Relaxed structures: TiCu4

In TiCu4, every Cu atom was replaced by Ru, Rh or Pd. Each began in the structure of TiCu4, and the atoms and the lattice relaxed within its symmetry.

TiRu4 (I4/m), relaxed in PBEsol:
{"group": "I4/m", "cell": {"a": 6.043, "c": 3.777}, "sites": [["Ru", "8h", 0.0959, 0.6912, 0.5], ["Ti", "2a", 0, 0, 0]]}

TiRh4 (I4/m), relaxed in PBEsol:
{"group": "I4/m", "cell": {"a": 5.978, "c": 3.848}, "sites": [["Rh", "8h", 0.1025, 0.6974, 0.5], ["Ti", "2a", 0, 0, 0]]}

TiPd4 (I4/m), held on the lattice of TiCu4, relaxed in r2SCAN:
{"group": "I4/m", "cell": {"a": 5.797, "c": 3.665}, "sites": [["Pd", "8h", 0.1, 0.7018, 0.5], ["Ti", "2a", 0, 0, 0]]}

TiPd4 (I4/m), held on the lattice of TiCu4, relaxed in PBEsol:
{"group": "I4/m", "cell": {"a": 5.767, "c": 3.651}, "sites": [["Pd", "8h", 0.0999, 0.7017, 0.5], ["Ti", "2a", 0, 0, 0]]}
